Relaxed structures: Ta2TiCo9

Biaxial strain was applied to Ta2TiCo9 in the (0001) plane. Positive strain is tensile. Indices refer to the conventional cell of the ordered crystal (P-3m1). On the cubic axes of the simpler crystal in which Ta and Ti aren't told apart, (0001) is of the type {111}. The atoms and the rest of the lattice relaxed, so that the only stress is the imposed one.

Ta2TiCo9 (P-3m1), relaxed in r2SCAN+SOC:
{"group": "P-3m1", "cell": {"a": 5.064, "c": 6.201}, "sites": [["Co", "3f", 0, 0.5, 0.5], ["Co", "6i", 0.1655, 0.3311, 0.1692], ["Ta", "2d", "1/3", "2/3", 0.8356], ["Ti", "1b", 0, 0, 0.5]]}

Ta2TiCo9 (P-3m1), -3% biaxial strain in the (0001) plane, relaxed in r2SCAN:
{"group": "P-3m1", "cell": {"a": 4.913, "c": 6.299}, "sites": [["Co", "3f", 0, 0.5, 0.5], ["Co", "6i", 0.1656, 0.3311, 0.1699], ["Ta", "2d", "1/3", "2/3", 0.8359], ["Ti", "1b", 0, 0, 0.5]]}

Ta2TiCo9 (P-3m1), -3% biaxial strain in the (0001) plane, relaxed in PBEsol:
{"group": "P-3m1", "cell": {"a": 4.897, "c": 6.281}, "sites": [["Co", "3f", 0, 0.5, 0.5], ["Co", "6i", 0.1655, 0.3311, 0.1702], ["Ta", "2d", "1/3", "2/3", 0.8362], ["Ti", "1b", 0, 0, 0.5]]}

Ta2TiCo9 (P-3m1), -3% biaxial strain in the (0001) plane, relaxed in r2SCAN+SOC:
{"group": "P-3m1", "cell": {"a": 4.912, "c": 6.297}, "sites": [["Co", "3f", 0, 0.5, 0.5], ["Co", "6i", 0.1656, 0.3312, 0.1698], ["Ta", "2d", "1/3", "2/3", 0.8359], ["Ti", "1b", 0, 0, 0.5]]}

Ta2TiCo9 (P-3m1), -3% biaxial strain in the (0001) plane, relaxed in HSE06:
{"group": "P-3m1", "cell": {"a": 4.896, "c": 6.275}, "sites": [["Co", "3f", 0, 0.5, 0.5], ["Co", "6i", 0.1656, 0.3312, 0.1694], ["Ta", "2d", "1/3", "2/3", 0.8348], ["Ti", "1b", 0, 0, 0.5]]}

Ta2TiCo9 (P-3m1), -1.5% biaxial strain in the (0001) plane, relaxed in r2SCAN:
{"group": "P-3m1", "cell": {"a": 4.989, "c": 6.25}, "sites": [["Co", "3f", 0, 0.5, 0.5], ["Co", "6i", 0.1655, 0.3311, 0.1696], ["Ta", "2d", "1/3", "2/3", 0.8358], ["Ti", "1b", 0, 0, 0.5]]}

Ta2TiCo9 (P-3m1), -1.5% biaxial strain in the (0001) plane, relaxed in PBEsol:
{"group": "P-3m1", "cell": {"a": 4.973, "c": 6.231}, "sites": [["Co", "3f", 0, 0.5, 0.5], ["Co", "6i", 0.1655, 0.331, 0.1699], ["Ta", "2d", "1/3", "2/3", 0.836], ["Ti", "1b", 0, 0, 0.5]]}

Ta2TiCo9 (P-3m1), -1.5% biaxial strain in the (0001) plane, relaxed in r2SCAN+SOC:
{"group": "P-3m1", "cell": {"a": 4.988, "c": 6.248}, "sites": [["Co", "3f", 0, 0.5, 0.5], ["Co", "6i", 0.1656, 0.3311, 0.1695], ["Ta", "2d", "1/3", "2/3", 0.8357], ["Ti", "1b", 0, 0, 0.5]]}

Ta2TiCo9 (P-3m1), -1.5% biaxial strain in the (0001) plane, relaxed in HSE06:
{"group": "P-3m1", "cell": {"a": 4.971, "c": 6.227}, "sites": [["Co", "3f", 0, 0.5, 0.5], ["Co", "6i", 0.1656, 0.3311, 0.1693], ["Ta", "2d", "1/3", "2/3", 0.8348], ["Ti", "1b", 0, 0, 0.5]]}

Ta2TiCo9 (P-3m1), +1.5% biaxial strain in the (0001) plane, relaxed in r2SCAN:
{"group": "P-3m1", "cell": {"a": 5.141, "c": 6.154}, "sites": [["Co", "3f", 0, 0.5, 0.5], ["Co", "6i", 0.1655, 0.3309, 0.1691], ["Ta", "2d", "1/3", "2/3", 0.8356], ["Ti", "1b", 0, 0, 0.5]]}

Ta2TiCo9 (P-3m1), +1.5% biaxial strain in the (0001) plane, relaxed in PBEsol:
{"group": "P-3m1", "cell": {"a": 5.124, "c": 6.132}, "sites": [["Co", "3f", 0, 0.5, 0.5], ["Co", "6i", 0.1653, 0.3307, 0.1693], ["Ta", "2d", "1/3", "2/3", 0.8358], ["Ti", "1b", 0, 0, 0.5]]}

Ta2TiCo9 (P-3m1), +1.5% biaxial strain in the (0001) plane, relaxed in r2SCAN+SOC:
{"group": "P-3m1", "cell": {"a": 5.14, "c": 6.153}, "sites": [["Co", "3f", 0, 0.5, 0.5], ["Co", "6i", 0.1655, 0.331, 0.169], ["Ta", "2d", "1/3", "2/3", 0.8356], ["Ti", "1b", 0, 0, 0.5]]}

Ta2TiCo9 (P-3m1), +1.5% biaxial strain in the (0001) plane, relaxed in HSE06:
{"group": "P-3m1", "cell": {"a": 5.123, "c": 6.134}, "sites": [["Co", "3f", 0, 0.5, 0.5], ["Co", "6i", 0.1655, 0.331, 0.1689], ["Ta", "2d", "1/3", "2/3", 0.8348], ["Ti", "1b", 0, 0, 0.5]]}

Ta2TiCo9 (P-3m1), +3% biaxial strain in the (0001) plane, relaxed in r2SCAN:
{"group": "P-3m1", "cell": {"a": 5.217, "c": 6.104}, "sites": [["Co", "3f", 0, 0.5, 0.5], ["Co", "6i", 0.1654, 0.3308, 0.1689], ["Ta", "2d", "1/3", "2/3", 0.8356], ["Ti", "1b", 0, 0, 0.5]]}

Ta2TiCo9 (P-3m1), +3% biaxial strain in the (0001) plane, relaxed in PBEsol:
{"group": "P-3m1", "cell": {"a": 5.2, "c": 6.082}, "sites": [["Co", "3f", 0, 0.5, 0.5], ["Co", "6i", 0.1653, 0.3305, 0.1691], ["Ta", "2d", "1/3", "2/3", 0.8358], ["Ti", "1b", 0, 0, 0.5]]}

Ta2TiCo9 (P-3m1), +3% biaxial strain in the (0001) plane, relaxed in r2SCAN+SOC:
{"group": "P-3m1", "cell": {"a": 5.216, "c": 6.104}, "sites": [["Co", "3f", 0, 0.5, 0.5], ["Co", "6i", 0.1655, 0.331, 0.1688], ["Ta", "2d", "1/3", "2/3", 0.8356], ["Ti", "1b", 0, 0, 0.5]]}

Ta2TiCo9 (P-3m1), +3% biaxial strain in the (0001) plane, relaxed in HSE06:
{"group": "P-3m1", "cell": {"a": 5.198, "c": 6.087}, "sites": [["Co", "3f", 0, 0.5, 0.5], ["Co", "6i", 0.1655, 0.331, 0.1688], ["Ta", "2d", "1/3", "2/3", 0.8348], ["Ti", "1b", 0, 0, 0.5]]}

Ta2TiCo9 (P-3m1), +3% biaxial strain in the (0001) plane, other dimensions held, relaxed in r2SCAN:
{"group": "P-3m1", "cell": {"a": 5.217, "c": 6.202}, "sites": [["Co", "3f", 0, 0.5, 0.5], ["Co", "6i", 0.1656, 0.3312, 0.1686], ["Ta", "2d", "1/3", "2/3", 0.8354], ["Ti", "1b", 0, 0, 0.5]]}

Ta2TiCo9 (P-3m1), +3% biaxial strain in the (0001) plane, other dimensions held, relaxed in PBEsol:
{"group": "P-3m1", "cell": {"a": 5.2, "c": 6.182}, "sites": [["Co", "3f", 0, 0.5, 0.5], ["Co", "6i", 0.1655, 0.331, 0.1689], ["Ta", "2d", "1/3", "2/3", 0.8356], ["Ti", "1b", 0, 0, 0.5]]}

Ta2TiCo9 (P-3m1), +3% biaxial strain in the (0001) plane, other dimensions held, relaxed in r2SCAN+SOC:
{"group": "P-3m1", "cell": {"a": 5.216, "c": 6.201}, "sites": [["Co", "3f", 0, 0.5, 0.5], ["Co", "6i", 0.1657, 0.3313, 0.1685], ["Ta", "2d", "1/3", "2/3", 0.8354], ["Ti", "1b", 0, 0, 0.5]]}

Ta2TiCo9 (P-3m1), +3% biaxial strain in the (0001) plane, other dimensions held, relaxed in HSE06:
{"group": "P-3m1", "cell": {"a": 5.198, "c": 6.18}, "sites": [["Co", "3f", 0, 0.5, 0.5], ["Co", "6i", 0.1657, 0.3313, 0.1685], ["Ta", "2d", "1/3", "2/3", 0.8346], ["Ti", "1b", 0, 0, 0.5]]}
